Computed properties of Co4Al3Si (R3)

Co4Al3Si was built from Co4Ga3Si (R3; itself made from Co4Ga3Ge by substitution) by replacing Ga by Al.

Structure relaxed by PBE in the program GPAW. Relaxed separately: the machine-learned potential PET-OMat-S and PBEsol (VASP).

Computing times, on virtual CPUs of a shared server
Method | k-points | One run
PBE (GPAW) | 8×8×8 | 2.8 min on 8 CPUs
PBEsol (VASP) | 8×8×8 | not given
PET-OMat-S | n/a | under 1 s on 1 CPU
One run is the wall time to compute the 8-atom cell from scratch, at fixed geometry with those k-points, plus any analysis of its bands, orbitals and charges, which differs between methods.

The density of states is a broadened average over interpolated bands, and can be 20% or more from the value at the Fermi level itself. The spins were started parallel, and another order may lie lower.

Property | Method and value
Formation energy (eV/atom) | PBE gives −0.484, PET-OMat-S gives −0.491
Spin moment per atom (μB) | PBE gives 0.20, PBEsol gives 0.00
Volume per atom (Å³) | PBE gives 11.88, PET-OMat-S gives 11.75
Bulk modulus (GPa) | PET-OMat-S gives 172
Density of states at E_F (states/eV per atom) | PBE gives 0.77, PBEsol gives 0.83

It has no band gap in PBE, and the states at the Fermi level are mainly Co d.

At 0 K, PET-OMat-S finds no imaginary vibration in a supercell of 64 atoms.

The crystal is trigonal, R3 (No. 146, hexagonal axes), with a = 6.505 Å, c = 7.783 Å. Its sites are Si 3a (0, 0, 0.842); Co 3a (0, 0, 0.136), 9b (0.0718, 0.4329, 0.290); Al 9b (0.2913, 0.3988, 0.050).